Relaxed structures: TiNbN2

In TiNbN2, every Ti atom was replaced by Si, Cr or Hf. Each began in the structure of TiNbN2, and the atoms and the lattice relaxed within its symmetry.

HfNbN2 (P3m1), unstable to distortion according to a learned potential, relaxed in PBE (VASP) (doubtful):
{"group": "P3m1", "cell": {"a": 3.32, "c": 5.895}, "sites": [["Hf", "1b", "1/3", "2/3", 0.013], ["N", "1b", "1/3", "2/3", 0.364], ["N", "1c", "2/3", "1/3", 0.8703], ["Nb", "1c", "2/3", "1/3", 0.5227]]}

HfNbN2 (P3m1), held on the lattice of TiNbN2, relaxed in PBE (VASP):
{"group": "P3m1", "cell": {"a": 3.207, "c": 5.706}, "sites": [["Hf", "1b", "1/3", "2/3", 0.0149], ["N", "1b", "1/3", "2/3", 0.365], ["N", "1c", "2/3", "1/3", 0.8674], ["Nb", "1c", "2/3", "1/3", 0.5226]]}
